Relaxed structures: MgNi3B

In MgNi3B, every Ni atom was replaced by Cu, Rh or Au. Each began in the structure of MgNi3B, and the atoms and the lattice relaxed within its symmetry.

MgNi3B (Pm-3m), relaxed in vdW-DF3-opt1 (Quantum ESPRESSO):
{"group": "Pm-3m", "cell": {"a": 3.822}, "sites": [["B", "1b", 0.5, 0.5, 0.5], ["Mg", "1a", 0, 0, 0], ["Ni", "3c", 0, 0.5, 0.5]]}

MgNi3B (Pm-3m), relaxed in LAK (VASP):
{"group": "Pm-3m", "cell": {"a": 3.874}, "sites": [["B", "1b", 0.5, 0.5, 0.5], ["Mg", "1a", 0, 0, 0], ["Ni", "3c", 0, 0.5, 0.5]]}

MgCu3B (Pm-3m), unstable to distortion according to a learned potential, relaxed in PBEsol (our DFT code):
{"group": "Pm-3m", "cell": {"a": 3.952}, "sites": [["B", "1b", 0.5, 0.5, 0.5], ["Cu", "3c", 0, 0.5, 0.5], ["Mg", "1a", 0, 0, 0]]}

MgCu3B (Pm-3m), unstable to distortion according to a learned potential, relaxed in LDA (VASP):
{"group": "Pm-3m", "cell": {"a": 3.913}, "sites": [["B", "1b", 0.5, 0.5, 0.5], ["Cu", "3c", 0, 0.5, 0.5], ["Mg", "1a", 0, 0, 0]]}

MgCu3B (Pm-3m), unstable to distortion according to a learned potential, relaxed in vdW-DF3-opt1 (Quantum ESPRESSO):
{"group": "Pm-3m", "cell": {"a": 3.952}, "sites": [["B", "1b", 0.5, 0.5, 0.5], ["Cu", "3c", 0, 0.5, 0.5], ["Mg", "1a", 0, 0, 0]]}

MgCu3B (Pm-3m), unstable to distortion according to a learned potential, relaxed in LAK (VASP):
{"group": "Pm-3m", "cell": {"a": 4.02}, "sites": [["B", "1b", 0.5, 0.5, 0.5], ["Cu", "3c", 0, 0.5, 0.5], ["Mg", "1a", 0, 0, 0]]}

MgRh3B (Pm-3m), relaxed in LDA (VASP):
{"group": "Pm-3m", "cell": {"a": 4.027}, "sites": [["B", "1b", 0.5, 0.5, 0.5], ["Mg", "1a", 0, 0, 0], ["Rh", "3c", 0, 0.5, 0.5]]}

MgRh3B (Pm-3m), relaxed in vdW-DF3-opt1 (Quantum ESPRESSO):
{"group": "Pm-3m", "cell": {"a": 4.068}, "sites": [["B", "1b", 0.5, 0.5, 0.5], ["Mg", "1a", 0, 0, 0], ["Rh", "3c", 0, 0.5, 0.5]]}

MgAu3B (Pm-3m), unstable to distortion according to a learned potential, relaxed in PBEsol (our DFT code):
{"group": "Pm-3m", "cell": {"a": 4.346}, "sites": [["Au", "3c", 0, 0.5, 0.5], ["B", "1b", 0.5, 0.5, 0.5], ["Mg", "1a", 0, 0, 0]]}

MgAu3B (Pm-3m), unstable to distortion according to a learned potential, relaxed in LDA (VASP):
{"group": "Pm-3m", "cell": {"a": 4.314}, "sites": [["Au", "3c", 0, 0.5, 0.5], ["B", "1b", 0.5, 0.5, 0.5], ["Mg", "1a", 0, 0, 0]]}

MgAu3B (Pm-3m), unstable to distortion according to a learned potential, relaxed in vdW-DF3-opt1 (Quantum ESPRESSO):
{"group": "Pm-3m", "cell": {"a": 4.364}, "sites": [["Au", "3c", 0, 0.5, 0.5], ["B", "1b", 0.5, 0.5, 0.5], ["Mg", "1a", 0, 0, 0]]}

MgAu3B (Pm-3m), unstable to distortion according to a learned potential, relaxed in LAK (VASP):
{"group": "Pm-3m", "cell": {"a": 4.443}, "sites": [["Au", "3c", 0, 0.5, 0.5], ["B", "1b", 0.5, 0.5, 0.5], ["Mg", "1a", 0, 0, 0]]}

MgCu3B (Pm-3m), held on the lattice of MgNi3B, relaxed in r2SCAN (our DFT code):
{"group": "Pm-3m", "cell": {"a": 3.826}, "sites": [["B", "1b", 0.5, 0.5, 0.5], ["Cu", "3c", 0, 0.5, 0.5], ["Mg", "1a", 0, 0, 0]]}

MgCu3B (Pm-3m), held on the lattice of MgNi3B, relaxed in PBEsol (our DFT code):
{"group": "Pm-3m", "cell": {"a": 3.819}, "sites": [["B", "1b", 0.5, 0.5, 0.5], ["Cu", "3c", 0, 0.5, 0.5], ["Mg", "1a", 0, 0, 0]]}

MgCu3B (Pm-3m), held on the lattice of MgNi3B, relaxed in LDA (VASP):
{"group": "Pm-3m", "cell": {"a": 3.783}, "sites": [["B", "1b", 0.5, 0.5, 0.5], ["Cu", "3c", 0, 0.5, 0.5], ["Mg", "1a", 0, 0, 0]]}

MgCu3B (Pm-3m), held on the lattice of MgNi3B, relaxed in vdW-DF3-opt1 (Quantum ESPRESSO):
{"group": "Pm-3m", "cell": {"a": 3.822}, "sites": [["B", "1b", 0.5, 0.5, 0.5], ["Cu", "3c", 0, 0.5, 0.5], ["Mg", "1a", 0, 0, 0]]}

MgCu3B (Pm-3m), held on the lattice of MgNi3B, relaxed in LAK (VASP):
{"group": "Pm-3m", "cell": {"a": 3.874}, "sites": [["B", "1b", 0.5, 0.5, 0.5], ["Cu", "3c", 0, 0.5, 0.5], ["Mg", "1a", 0, 0, 0]]}
